Relaxed structures: Ti5NbC2N4

One point defect at a time was put into Ti5NbC2N4: N vacancy (site 2 of 4); Ti vacancy (site 3 of 5); Ti vacancy (site 5 of 5). The perfect cell has 48 atoms. Its lattice was held, and the atoms relaxed.

Ti5NbC2N4 (P3m1), relaxed in r2SCAN:
{"group": "P3m1", "cell": {"a": 3.03, "c": 14.954}, "sites": [["C", "1a", 0, 0, 0.0873], ["C", "1b", "1/3", "2/3", 0.9173], ["N", "1a", 0, 0, 0.5741], ["N", "1b", "1/3", "2/3", 0.4144], ["N", "1c", "2/3", "1/3", 0.2529], ["N", "1c", "2/3", "1/3", 0.7531], ["Nb", "1b", "1/3", "2/3", 0.6639], ["Ti", "1a", 0, 0, 0.3333], ["Ti", "1a", 0, 0, 0.8378], ["Ti", "1b", "1/3", "2/3", 0.1671], ["Ti", "1c", "2/3", "1/3", 0.0027], ["Ti", "1c", "2/3", "1/3", 0.4961]]}

Ti5NbC2N4 (P3m1), relaxed in PBEsol:
{"group": "P3m1", "cell": {"a": 3.011, "c": 14.831}, "sites": [["C", "1b", "1/3", "2/3", 0.087], ["C", "1c", "2/3", "1/3", 0.9176], ["N", "1a", 0, 0, 0.2526], ["N", "1a", 0, 0, 0.7532], ["N", "1b", "1/3", "2/3", 0.5746], ["N", "1c", "2/3", "1/3", 0.4144], ["Nb", "1c", "2/3", "1/3", 0.6641], ["Ti", "1a", 0, 0, 0.0027], ["Ti", "1a", 0, 0, 0.4958], ["Ti", "1b", "1/3", "2/3", 0.3333], ["Ti", "1b", "1/3", "2/3", 0.8372], ["Ti", "1c", "2/3", "1/3", 0.1676]]}

A neutral N vacancy (site 2 of 4) in Ti5NbC2N4 (P3m1), 48-atom cell, relaxed in r2SCAN:
{"group": "P3m1", "cell": {"a": 6.061, "c": 14.954}, "sites": [["C", "1a", 0, 0, 0.9126], ["C", "1c", "2/3", "1/3", 0.0828], ["C", "3d", 0.1667, 0.3335, 0.0832], ["C", "3d", 0.5001, 0.0002, 0.9125], ["N", "1b", "1/3", "2/3", 0.2497], ["N", "1b", "1/3", "2/3", 0.7467], ["N", "1c", "2/3", "1/3", 0.5846], ["N", "3d", 0.1657, 0.3314, 0.5848], ["N", "3d", 0.3324, 0.1662, 0.7464], ["N", "3d", 0.3359, 0.1679, 0.2473], ["N", "3d", 0.5001, 0.0001, 0.4255], ["Nb", "1c", "2/3", "1/3", 0.3368], ["Nb", "3d", 0.1633, 0.3265, 0.3372], ["Ti", "1a", 0, 0, 0.163], ["Ti", "1a", 0, 0, 0.6665], ["Ti", "1b", "1/3", "2/3", 0.5008], ["Ti", "1b", "1/3", "2/3", 0.9975], ["Ti", "1c", "2/3", "1/3", 0.8324], ["Ti", "3d", 0.0032, 0.5016, 0.6653], ["Ti", "3d", 0.1668, 0.3336, 0.8329], ["Ti", "3d", 0.3331, 0.1666, 0.9974], ["Ti", "3d", 0.3422, 0.1711, 0.5053], ["Ti", "3d", 0.5006, 0.0013, 0.1628]]}

A neutral N vacancy (site 2 of 4) in Ti5NbC2N4 (P3m1), 48-atom cell, relaxed in PBEsol:
{"group": "P3m1", "cell": {"a": 6.022, "c": 14.831}, "sites": [["C", "1a", 0, 0, 0.9129], ["C", "1c", "2/3", "1/3", 0.0826], ["C", "3d", 0.1666, 0.3332, 0.0828], ["C", "3d", 0.5001, 0.0001, 0.9128], ["N", "1b", "1/3", "2/3", 0.248], ["N", "1b", "1/3", "2/3", 0.7471], ["N", "1c", "2/3", "1/3", 0.5847], ["N", "3d", 0.1657, 0.3313, 0.5847], ["N", "3d", 0.3325, 0.1662, 0.7469], ["N", "3d", 0.334, 0.167, 0.2477], ["N", "3d", 0.5007, 0.0013, 0.4255], ["Nb", "1c", "2/3", "1/3", 0.3367], ["Nb", "3d", 0.1681, 0.3362, 0.3358], ["Ti", "1a", 0, 0, 0.1633], ["Ti", "1a", 0, 0, 0.6664], ["Ti", "1b", "1/3", "2/3", 0.5013], ["Ti", "1b", "1/3", "2/3", 0.9975], ["Ti", "1c", "2/3", "1/3", 0.8319], ["Ti", "3d", 0.0029, 0.5014, 0.6656], ["Ti", "3d", 0.1667, 0.3334, 0.8323], ["Ti", "3d", 0.3331, 0.1665, 0.9974], ["Ti", "3d", 0.344, 0.172, 0.5061], ["Ti", "3d", 0.5007, 0.0014, 0.1632]]}

A neutral Ti vacancy (site 3 of 5) in Ti5NbC2N4 (P3m1), 48-atom cell, relaxed in r2SCAN:
{"group": "P3m1", "cell": {"a": 6.061, "c": 14.954}, "sites": [["C", "1b", "1/3", "2/3", 0.0834], ["C", "1c", "2/3", "1/3", 0.9127], ["C", "3d", 0.1666, 0.3333, 0.9125], ["C", "3d", 0.3341, 0.1671, 0.083], ["N", "1a", 0, 0, 0.2426], ["N", "1a", 0, 0, 0.7454], ["N", "1b", "1/3", "2/3", 0.5852], ["N", "1c", "2/3", "1/3", 0.4224], ["N", "3d", 0.0018, 0.5009, 0.7464], ["N", "3d", 0.1729, 0.3459, 0.4247], ["N", "3d", 0.3482, 0.1741, 0.5883], ["N", "3d", 0.5021, 0.0042, 0.2502], ["Nb", "1b", "1/3", "2/3", 0.3305], ["Nb", "3d", 0.3075, 0.1537, 0.3397], ["Ti", "1a", 0, 0, 0.9968], ["Ti", "1b", "1/3", "2/3", 0.8318], ["Ti", "1c", "2/3", "1/3", 0.1662], ["Ti", "1c", "2/3", "1/3", 0.6697], ["Ti", "3d", 0.0035, 0.5017, 0.5034], ["Ti", "3d", 0.163, 0.3259, 0.6627], ["Ti", "3d", 0.1653, 0.3307, 0.1622], ["Ti", "3d", 0.3327, 0.1663, 0.8325], ["Ti", "3d", 0.5002, 0.0004, 0.9974]]}

A neutral Ti vacancy (site 3 of 5) in Ti5NbC2N4 (P3m1), 48-atom cell, relaxed in PBEsol:
{"group": "P3m1", "cell": {"a": 6.022, "c": 14.831}, "sites": [["C", "1a", 0, 0, 0.913], ["C", "1c", "2/3", "1/3", 0.0833], ["C", "3d", 0.0001, 0.5001, 0.9128], ["C", "3d", 0.1663, 0.3326, 0.0828], ["N", "1a", 0, 0, 0.4221], ["N", "1b", "1/3", "2/3", 0.2442], ["N", "1b", "1/3", "2/3", 0.7457], ["N", "1c", "2/3", "1/3", 0.5853], ["N", "3d", 0.1601, 0.3201, 0.5876], ["N", "3d", 0.3288, 0.1644, 0.2495], ["N", "3d", 0.3352, 0.1676, 0.7467], ["N", "3d", 0.5041, 0.0082, 0.4245], ["Nb", "1c", "2/3", "1/3", 0.3316], ["Nb", "3d", 0.1767, 0.3534, 0.3394], ["Ti", "1a", 0, 0, 0.1661], ["Ti", "1a", 0, 0, 0.6696], ["Ti", "1b", "1/3", "2/3", 0.997], ["Ti", "1c", "2/3", "1/3", 0.8312], ["Ti", "3d", 0.0019, 0.501, 0.1633], ["Ti", "3d", 0.0066, 0.5033, 0.6628], ["Ti", "3d", 0.1669, 0.3338, 0.832], ["Ti", "3d", 0.3331, 0.1666, 0.9976], ["Ti", "3d", 0.3372, 0.1686, 0.5033]]}

A neutral Ti vacancy (site 5 of 5) in Ti5NbC2N4 (P3m1), 48-atom cell, relaxed in r2SCAN:
{"group": "P3m1", "cell": {"a": 6.061, "c": 14.954}, "sites": [["C", "1a", 0, 0, 0.0814], ["C", "1b", "1/3", "2/3", 0.912], ["C", "3d", 0.3415, 0.1707, 0.9144], ["C", "3d", 0.5, 0, 0.0835], ["N", "1a", 0, 0, 0.586], ["N", "1b", "1/3", "2/3", 0.4323], ["N", "1c", "2/3", "1/3", 0.252], ["N", "1c", "2/3", "1/3", 0.7488], ["N", "3d", 0.1658, 0.3316, 0.2461], ["N", "3d", 0.1733, 0.3466, 0.7406], ["N", "3d", 0.3399, 0.1699, 0.4244], ["N", "3d", 0.5026, 0.0052, 0.5857], ["Nb", "1a", 0, 0, 0.3396], ["Nb", "3d", 0.02, 0.51, 0.3366], ["Ti", "1b", "1/3", "2/3", 0.159], ["Ti", "1b", "1/3", "2/3", 0.6654], ["Ti", "1c", "2/3", "1/3", 0.5044], ["Ti", "1c", "2/3", "1/3", 0.9983], ["Ti", "3d", 0.1641, 0.3282, 0.9935], ["Ti", "3d", 0.1651, 0.3302, 0.5019], ["Ti", "3d", 0.3232, 0.1616, 0.6727], ["Ti", "3d", 0.3319, 0.166, 0.1622], ["Ti", "3d", 0.5024, 0.0047, 0.8346]]}

A neutral Ti vacancy (site 5 of 5) in Ti5NbC2N4 (P3m1), 48-atom cell, relaxed in PBEsol:
{"group": "P3m1", "cell": {"a": 6.022, "c": 14.831}, "sites": [["C", "1a", 0, 0, 0.0814], ["C", "1b", "1/3", "2/3", 0.9124], ["C", "3d", 0.0002, 0.5001, 0.0829], ["C", "3d", 0.3394, 0.1697, 0.9141], ["N", "1a", 0, 0, 0.5868], ["N", "1b", "1/3", "2/3", 0.4268], ["N", "1c", "2/3", "1/3", 0.2487], ["N", "1c", "2/3", "1/3", 0.749], ["N", "3d", 0.1665, 0.333, 0.2472], ["N", "3d", 0.1724, 0.3449, 0.742], ["N", "3d", 0.3344, 0.1672, 0.4256], ["N", "3d", 0.5017, 0.0035, 0.5856], ["Nb", "1a", 0, 0, 0.3374], ["Nb", "3d", 0.0037, 0.5019, 0.337], ["Ti", "1b", "1/3", "2/3", 0.1611], ["Ti", "1b", "1/3", "2/3", 0.6664], ["Ti", "1c", "2/3", "1/3", 0.5032], ["Ti", "1c", "2/3", "1/3", 0.9978], ["Ti", "3d", 0.1646, 0.3293, 0.9941], ["Ti", "3d", 0.1663, 0.3325, 0.5025], ["Ti", "3d", 0.3248, 0.1624, 0.672], ["Ti", "3d", 0.3325, 0.1662, 0.1622], ["Ti", "3d", 0.5018, 0.0036, 0.8336]]}
